LaPdGeP (P4/nmm)

This crystal was derived from LaPdGeN (P4/nmm) by replacing N by P.

We optimised the atoms and lattice with plane-wave r2SCAN, keeping the symmetry. We then ran the hybrid HSE06 on the result. For comparison we relaxed it with PBEsol.

Computing times, on virtual CPUs of a shared AMD EPYC server
Method | k-points | One run
r2SCAN | 9×9×4 | 54 s on 1 CPU
PBEsol | 9×9×4 | 41 s on 1 CPU
r2SCAN+D3(BJ)-ATM | 9×9×4 | 30 s on 1 CPU
HSE06 | 7×7×3 | 45 s on 4 CPUs
HSE12s+SOC | 7×7×3 | 2.3 min on 12 CPUs
One run is the wall time to compute the 8-atom cell from scratch, at fixed geometry with those k-points, plus any analysis of its bands, orbitals and charges, which differs between methods.

The formation energy's elemental references include orthorhombic P. The resistivity is only the part that phonons cause in a perfect, ordered crystal, by the Boltzmann equation with harmonic phonons and no thermal expansion. In tests, half of 74 compounds measured 1.1 to 2 times r2SCAN's value, or 1.2 to 2.1 times PBEsol's, in part from their defects. A quarter measured more, carbides often several times as much, and a few about a third less than was computed. The mean over directions is the inverse of the mean conductivity, and is near a polycrystal's value. HSE06 tends to make a metal's bands too wide and its moments too large, so a GGA is often nearer to measurement. The density of states is a broadened average over interpolated bands, and can be 20% or more from the value at the Fermi level itself.

The crystal is tetragonal, P4/nmm (No. 129, origin choice 1), with a = 4.224 Å, c = 9.639 Å. Its sites are P 2c (0, 1/2, 0.376); Ge 2c (0, 1/2, 0.137); Pd 2a (0, 0, 0); La 2c (1/2, 0, 0.314).

At 0 K, r2SCAN finds no imaginary vibration in a supercell of 144 atoms.

Property | Method and value
Formation energy (eV/atom) | r2SCAN gives −1.078, PBEsol gives −0.997
Volume per atom (Å³) | r2SCAN gives 21.50, PBEsol gives 20.69
Resistivity from phonons at 300 K (mean over directions), in μΩ cm | r2SCAN gives 43.4, PBEsol gives 45.4
Bulk modulus (GPa) | PBEsol gives 90
Density of states at E_F (states/eV per atom) | r2SCAN gives 0.43, HSE06 gives 0.34, PBEsol gives 0.49

It has no band gap in r2SCAN. It has none in HSE06 or HSE12s+SOC either.